Monoclinic Al4O4I3Br from first principles

This crystal was built from ScOI (C2/m) by replacing 25% of the I by Br in an ordered pattern, then replacing Sc by Al.

r2SCAN+D3(BJ): meta-GGA DFT (our DFT code), gave the structure
HSE06+D3(BJ): hybrid DFT (our DFT code), relaxed for itself

Computing times, on virtual CPUs of a shared AMD EPYC server
Method | k-points | One run
r2SCAN+D3(BJ) (our DFT code) | 7×4×7 | 2.4 min on 1 CPU
DD-r2SCANH+SOC (our DFT code) | 4×2×4 | 9.5 min on 6 CPUs
HSE06+D3(BJ) (our DFT code) | 4×3×4 | 1.8 min on 2 CPUs
One run is the wall time to compute the 12-atom cell from scratch, at fixed geometry with those k-points, plus any analysis of its bands, orbitals and charges, which differs between methods. One run of DD-r2SCANH+SOC (our DFT code) leaves out the run for its permittivity. Semilocal runs correct the energies, forces and stresses of HSE06+D3(BJ) (our DFT code) for a coarse k-mesh, and a single run's time leaves them out.

An atom moved by 0.8 Å as the cell relaxed, so its bonds may not be those that it was built with. A machine-learned potential finds that this structure, once disturbed, distorts and gains at least 55 meV per atom. Spin-orbit coupling is left out of the properties listed below, though the crystal holds I. The formation energy's elemental references include the Br2 molecule and the I2 molecule. HSE06+D3(BJ) (our DFT code): In tests on layered crystals, this functional made a layer's own lattice about 1% too small, and put the layers about 3% too close. The HSE06+D3(BJ) k-mesh is coarse, which can put its gap about 0.05 eV off.

The crystal is monoclinic, Cm (No. 8), with a = 18.799 Å, b = 3.679 Å, c = 6.627 Å, β = 94.2°. Its sites are O 2a (0.2436, 0, 0.369), 2a (0.7524, 0, 0.631), 2a (0.2682, 0, 0.899), 2a (0.7307, 0, 0.098); Al 2a (0.1933, 0, 0.094), 2a (0.8063, 0, 0.902), 2a (0.2252, 0, 0.642), 2a (0.7713, 0, 0.358); Br 2a (0.1121, 0, 0.771); I 2a (0.8964, 0, 0.238), 2a (0.4126, 0, 0.736), 2a (0.5878, 0, 0.262).

At 0 K, r2SCAN+D3(BJ) finds it unstable, with imaginary vibration at the zone centre (down to 55i cm⁻¹).

Band gap (eV): r2SCAN+D3(BJ) gives 2.16, HSE06+D3(BJ) gives 2.65
Formation energy (eV/atom): r2SCAN+D3(BJ) gives −2.142, HSE06+D3(BJ) gives −2.110
Volume per atom (Å³): r2SCAN+D3(BJ) gives 19.04, HSE06+D3(BJ) gives 18.21
Harmonic-mean electron mass (m_e): r2SCAN+D3(BJ) gives 0.604, HSE06+D3(BJ) gives 0.538

In r2SCAN+D3(BJ) the valence edge is mainly I p. rVV10 in our DFT code disagrees on the harmonic-mean electron mass, giving 0.249 m_e. BEEF-vdW in the program VASP disagrees on the volume per atom, giving 20.50 Å³.